Relaxed structures: WMoS4

In WMoS4, one Mo atom in 4 was replaced by V, In or Sb. All runs used one cell of 24 atoms, in which the atoms and the lattice relaxed.

V substituting for Mo in WMoS4 (P-6m2), 1 in 4, relaxed in r2SCAN+D3(BJ) (VASP):
{"group": "P-6m2", "cell": {"a": 6.351, "c": 12.178}, "sites": [["Mo", "3j", 0.5002, 0.0003, 0], ["S", "2g", 0, 0, 0.3722], ["S", "2i", "2/3", "1/3", 0.1267], ["S", "6n", 0.0002, 0.5001, 0.3721], ["S", "6n", 0.1633, 0.3266, 0.1239], ["V", "1a", 0, 0, 0], ["W", "1f", "2/3", "1/3", 0.5], ["W", "3k", 0.1667, 0.3333, 0.5]]}

V substituting for Mo in WMoS4 (P-6m2), 1 in 4, relaxed in rev-vdW-DF2 (VASP):
{"group": "P-6m2", "cell": {"a": 6.351, "c": 12.174}, "sites": [["Mo", "3j", 0.5002, 0.0003, 0], ["S", "2g", 0, 0, 0.3708], ["S", "2i", "2/3", "1/3", 0.1279], ["S", "6n", 0.0002, 0.5001, 0.3707], ["S", "6n", 0.1633, 0.3266, 0.125], ["V", "1a", 0, 0, 0], ["W", "1f", "2/3", "1/3", 0.5], ["W", "3k", 0.1667, 0.3333, 0.5]]}

In substituting for Mo in WMoS4 (P-6m2), 1 in 4, relaxed in r2SCAN+D3(BJ) (VASP):
{"group": "P-6m2", "cell": {"a": 6.481, "c": 12.222}, "sites": [["In", "1a", 0, 0, 0], ["Mo", "3j", 0.0066, 0.5033, 0], ["S", "2g", 0, 0, 0.3742], ["S", "2i", "2/3", "1/3", 0.1233], ["S", "6n", 0.1763, 0.3527, 0.1298], ["S", "6n", 0.5, 0, 0.3743], ["W", "1f", "2/3", "1/3", 0.5], ["W", "3k", 0.1667, 0.3334, 0.5]]}

In substituting for Mo in WMoS4 (P-6m2), 1 in 4, relaxed in rev-vdW-DF2 (VASP):
{"group": "P-6m2", "cell": {"a": 6.481, "c": 12.203}, "sites": [["In", "1a", 0, 0, 0], ["Mo", "3j", 0.0056, 0.5028, 0], ["S", "2g", 0, 0, 0.3727], ["S", "2i", "2/3", "1/3", 0.1248], ["S", "6n", 0.1767, 0.3534, 0.1315], ["S", "6n", 0.5, 0, 0.3728], ["W", "1f", "2/3", "1/3", 0.5], ["W", "3k", 0.1667, 0.3333, 0.5]]}

Sb substituting for Mo in WMoS4 (P-6m2), 1 in 4, spin-polarized, relaxed in r2SCAN+D3(BJ) (VASP) (doubtful):
{"group": "P-6m2", "cell": {"a": 6.481, "c": 12.234}, "sites": [["Mo", "3j", 0.0024, 0.5012, 0], ["S", "2g", 0, 0, 0.3745], ["S", "2i", "2/3", "1/3", 0.1235], ["S", "6n", 0.1751, 0.3502, 0.1285], ["S", "6n", 0.5, 0, 0.3744], ["Sb", "1a", 0, 0, 0], ["W", "1f", "2/3", "1/3", 0.5], ["W", "3k", 0.1667, 0.3334, 0.5]]}

Sb substituting for Mo in WMoS4 (P-6m2), 1 in 4, spin-polarized, relaxed in rev-vdW-DF2 (VASP) (doubtful):
{"group": "P-6m2", "cell": {"a": 6.503, "c": 12.194}, "sites": [["Mo", "3j", 0.0044, 0.5022, 0], ["S", "2g", 0, 0, 0.373], ["S", "2i", "2/3", "1/3", 0.1247], ["S", "6n", 0, 0.5, 0.373], ["S", "6n", 0.1765, 0.353, 0.1299], ["Sb", "1a", 0, 0, 0], ["W", "1f", "2/3", "1/3", 0.5], ["W", "3k", 0.1667, 0.3334, 0.5]]}
